Relaxed structures: Sc6Au5Ga

One point defect at a time was put into Sc6Au5Ga: Au vacancy (8-fold site); Au vacancy (12-fold site); N interstitial. The perfect cell has 36 atoms. Its lattice was held, and the atoms relaxed.

Sc6Au5Ga (C2/m), relaxed in r2SCAN:
{"group": "C2/m", "cell": {"a": 4.739, "b": 14.35, "c": 6.818, "beta": 90.0}, "sites": [["Au", "2b", 0, 0.5, 0], ["Au", "4g", 0, 0.1736, 0], ["Au", "4h", 0, 0.152, 0.5], ["Ga", "2d", 0, 0.5, 0.5], ["Sc", "4i", 0.0001, 0, 0.2422], ["Sc", "8j", 0.0001, 0.3329, 0.2523]]}

Sc6Au5Ga (C2/m), relaxed in PBEsol:
{"group": "C2/m", "cell": {"a": 4.71, "b": 14.256, "c": 6.738, "beta": 90.0}, "sites": [["Au", "2b", 0, 0.5, 0], ["Au", "4g", 0, 0.1731, 0], ["Au", "4h", 0, 0.1521, 0.5], ["Ga", "2d", 0, 0.5, 0.5], ["Sc", "4i", 0.0002, 0, 0.7579], ["Sc", "8j", 0.0002, 0.3327, 0.7473]]}

A neutral Au vacancy (8-fold site) in Sc6Au5Ga (C2/m), 36-atom cell, relaxed in r2SCAN:
{"group": "C2/m", "cell": {"a": 14.218, "b": 14.35, "c": 8.303, "beta": 124.81}, "sites": [["Au", "4g", 0, 0.171, 0], ["Au", "4h", 0, 0.3506, 0.5], ["Au", "4i", 0.1548, 0, 0.9723], ["Au", "8j", 0.1683, 0.3272, 0.0025], ["Au", "8j", 0.1698, 0.1542, 0.5036], ["Ga", "2c", 0, 0, 0.5], ["Ga", "4i", 0.1582, 0.5, 0.4889], ["Sc", "4i", 0.0873, 0, 0.247], ["Sc", "4i", 0.0894, 0.5, 0.767], ["Sc", "4i", 0.2433, 0.5, 0.2425], ["Sc", "8j", 0.0807, 0.1687, 0.7448], ["Sc", "8j", 0.0813, 0.3349, 0.2467], ["Sc", "8j", 0.249, 0.3346, 0.7474]]}

A neutral Au vacancy (8-fold site) in Sc6Au5Ga (C2/m), 36-atom cell, relaxed in PBEsol:
{"group": "C2/m", "cell": {"a": 14.131, "b": 14.256, "c": 8.221, "beta": 124.96}, "sites": [["Au", "4g", 0, 0.1712, 0], ["Au", "4h", 0, 0.3512, 0.5], ["Au", "4i", 0.1579, 0, 0.9759], ["Au", "8j", 0.1702, 0.3268, 0.0034], ["Au", "8j", 0.1708, 0.1541, 0.505], ["Ga", "2c", 0, 0, 0.5], ["Ga", "4i", 0.1591, 0.5, 0.4919], ["Sc", "4i", 0.0862, 0, 0.246], ["Sc", "4i", 0.0883, 0.5, 0.768], ["Sc", "4i", 0.2419, 0.5, 0.2419], ["Sc", "8j", 0.0799, 0.1688, 0.744], ["Sc", "8j", 0.0807, 0.3357, 0.2457], ["Sc", "8j", 0.2488, 0.3344, 0.7465]]}

A neutral Au vacancy (12-fold site) in Sc6Au5Ga (C2/m), 36-atom cell, relaxed in r2SCAN:
35
Lattice="-4.7395 0 6.8178 7.1092 -7.1748 0 7.1092 7.1748 0" pbc="T T T"
Au 7.12 -4.708 0.01
Au 4.74 -2.442 0
Au 11.849 -0.037 0
Au 4.74 2.534 0
Au 9.483 -2.438 0.065
Au 7.144 -0.054 0.193
Sc 0.026 -0.032 1.624
Sc 4.69 0.008 1.65
Sc 4.712 -4.781 1.726
Sc 2.361 -2.402 1.69
Sc 2.392 2.378 1.71
Sc 7.112 2.421 1.728
Sc 4.752 4.798 1.73
Sc 7.104 -2.425 1.76
Sc 9.51 0.097 1.751
Au 0.005 2.166 3.326
Ga 4.762 -7.121 3.435
Au 0.07 -2.284 3.425
Au 4.669 -2.284 3.393
Au 9.479 -2.174 3.409
Ga 2.37 -0.017 3.409
Ga 7.087 0.054 3.383
Au 4.735 2.166 3.492
Sc 4.737 -4.754 5.09
Sc 2.379 -2.402 5.128
Sc 7.096 -2.377 5.088
Sc 9.448 0.097 5.066
Sc 2.347 2.378 5.108
Sc 7.137 2.394 5.092
Sc 4.745 4.75 5.057
Sc 0.049 0.008 5.168
Sc 4.714 -0.032 5.194
Au -2.404 -0.054 6.625
Au 4.729 2.467 6.807
Au 2.366 4.737 6.753

A neutral Au vacancy (12-fold site) in Sc6Au5Ga (C2/m), 36-atom cell, relaxed in PBEsol:
35
Lattice="-4.7103 0 6.7375 7.0655 -7.1278 0 7.0655 7.1278 0" pbc="T T T"
Au 7.068 -4.693 0.044
Au 4.71 -2.437 0
Au 11.776 -0.021 0
Au 4.71 2.507 0
Au 9.429 -2.418 0.069
Au 7.103 -0.036 0.163
Sc 0.022 -0.038 1.606
Sc 4.662 0.009 1.622
Sc 4.668 -4.751 1.718
Sc 2.341 -2.403 1.676
Sc 7.062 -2.406 1.734
Sc 9.449 0.108 1.738
Sc 2.377 2.366 1.699
Sc 7.08 2.403 1.712
Sc 4.725 4.76 1.712
Au 4.655 -2.246 3.339
Ga 7.033 0.041 3.342
Au -0.009 2.151 3.294
Au 0.055 -2.246 3.399
Au 9.421 -2.152 3.369
Ga -2.323 0.041 3.395
Ga 2.355 -0.025 3.369
Au 4.72 2.151 3.444
Sc 4.696 -4.725 5.026
Sc 7.051 -2.368 5.026
Sc 9.392 0.108 5
Sc 2.333 2.366 5.038
Sc 7.107 2.377 5.019
Sc 4.713 4.722 5.003
Sc 2.369 -2.403 5.062
Sc 0.048 0.009 5.116
Sc 4.688 -0.038 5.131
Au -2.393 -0.036 6.575
Au 4.708 2.435 6.693
Au 2.347 4.709 6.668

A neutral N interstitial in Sc6Au5Ga (C2/m), 36-atom cell, relaxed in r2SCAN:
37
Lattice="-4.7395 0 6.8178 7.1092 -7.1748 0 7.1092 7.1748 0" pbc="T T T"
Au 7.199 4.686 0.02
Au 9.557 -2.427 0.056
Au 11.707 -0.007 0.089
Au 7.093 0.18 0.171
Au 4.929 2.508 0.152
Sc 4.884 -4.761 1.597
Sc 2.436 -2.315 1.641
Sc 0.052 -0.012 1.579
Sc 4.644 -0.025 1.57
Sc 7.139 -2.403 1.685
Sc 2.436 2.384 1.698
Sc 4.773 4.818 1.766
Sc 9.396 0.161 1.886
Sc 7.23 2.415 1.908
Au 0.092 2.209 3.291
Au 2.908 -4.518 3.415
Au 0.048 -2.156 3.417
Au 9.474 -2.221 3.385
Ga 6.803 -0.18 3.377
Ga 2.383 0.014 3.397
Ga -2.307 0.08 3.441
Au 4.717 2.108 3.401
Au 4.706 -2.193 3.492
N 8.244 1.262 3.453
Sc 9.335 0.124 4.982
Sc 7.164 2.301 4.997
Sc 4.756 4.752 5.037
Sc 0.064 0.039 5.149
Sc 2.387 2.396 5.116
Sc 4.965 -4.716 5.156
Sc 7.184 -2.388 5.168
Sc 2.385 -2.321 5.163
Sc 4.664 0.006 5.267
Au -2.514 -0.026 6.522
Au 0.009 -2.525 6.702
Au 2.536 -4.697 6.775
Au 4.776 2.466 6.801

A neutral N interstitial in Sc6Au5Ga (C2/m), 36-atom cell, relaxed in PBEsol:
37
Lattice="-4.7103 0 6.7375 7.0655 -7.1278 0 7.0655 7.1278 0" pbc="T T T"
Au 9.488 -2.367 0.095
Au 11.654 -0.033 0.086
Au 4.916 2.495 0.145
Au 7.04 0.109 0.166
Sc 4.601 -0.013 1.548
Sc 4.841 -4.736 1.587
Sc 2.393 -2.312 1.618
Sc 0.043 -0.003 1.567
Sc 7.089 -2.405 1.683
Sc 2.427 2.373 1.681
Sc 4.756 4.781 1.751
Sc 9.343 0.159 1.854
Sc 7.2 2.392 1.864
Au 9.42 -2.219 3.346
Ga 6.754 -0.176 3.33
Au 0.097 2.191 3.267
Ga 4.763 -7.042 3.406
Au 2.87 -4.492 3.421
Au 4.641 -2.197 3.385
Au 0.061 -2.14 3.383
Ga 2.363 0.014 3.358
N 8.211 1.26 3.397
Au 4.701 2.103 3.364
Sc 9.27 0.115 4.93
Sc 7.138 2.302 4.933
Sc 4.735 4.724 4.973
Sc 4.941 -4.677 5.11
Sc 7.121 -2.377 5.095
Sc 2.376 -2.297 5.11
Sc 0.058 0.045 5.091
Sc 2.384 2.376 5.058
Sc 4.642 0 5.194
Au -2.499 -0.027 6.465
Au 0.016 -2.482 6.649
Au 2.523 -4.667 6.695
Au 4.769 2.453 6.687
Au 2.422 4.692 6.719
